Crystal record: SrCaCuP2 (Cmc21)

This crystal was modelled from SrCaZnP2 (Cmc21) by replacing Zn by Cu.

Method
We optimised the atoms and lattice with plane-wave r2SCAN in VASP, keeping the symmetry. For comparison we relaxed it with PBEsol (VASP) and the machine-learned potential PET-MAD-S 1.6.

Computing times, on virtual CPUs of a shared Intel Xeon server
Method | k-points | One run
r2SCAN (VASP) | 8×5×8 | not given
r2SCAN (GPAW) | 8×5×8 | 9.1 min on 8 CPUs
PBEsol (VASP) | 8×5×8 | not given
HSE06 (VASP) | 4×3×4 | not given
PET-MAD-S 1.6 | n/a | under 1 s on 1 CPU
One run is the wall time to compute the 10-atom cell from scratch, at fixed geometry with those k-points, plus any analysis of its bands, orbitals and charges, which differs between methods.

The formation energy's elemental references include orthorhombic P. The density of states is a broadened average over interpolated bands, and can be 20% or more from the value at the Fermi level itself.

Structure
The crystal is orthorhombic, Cmc21 (No. 36), with a = 4.127 Å, b = 15.767 Å, c = 6.959 Å. Its sites are P 4a (0, 0.1540, 0.411), 4a (0, 0.4415, 0.484); Ca 4a (0, 0.0259, 0.692); Cu 4a (0, 0.5907, 0.336); Sr 4a (0, 0.2089, 0.999).

Properties
Property | r2SCAN | PBEsol | PET-MAD-S 1.6
Formation energy (eV/atom) | −0.970 | −0.861 | −0.993
Volume per atom (Å³) | 22.64 | 21.89 | 22.54
Bulk modulus (GPa) | n/a | n/a | 56
Density of states at E_F (states/eV per atom) | 0.53 | 0.53 | n/a

It has no band gap in r2SCAN, and the states at the Fermi level are mainly P p and Cu d.

Stability
At 0 K, PET-MAD-S 1.6 finds no imaginary vibration in a supercell of 40 atoms.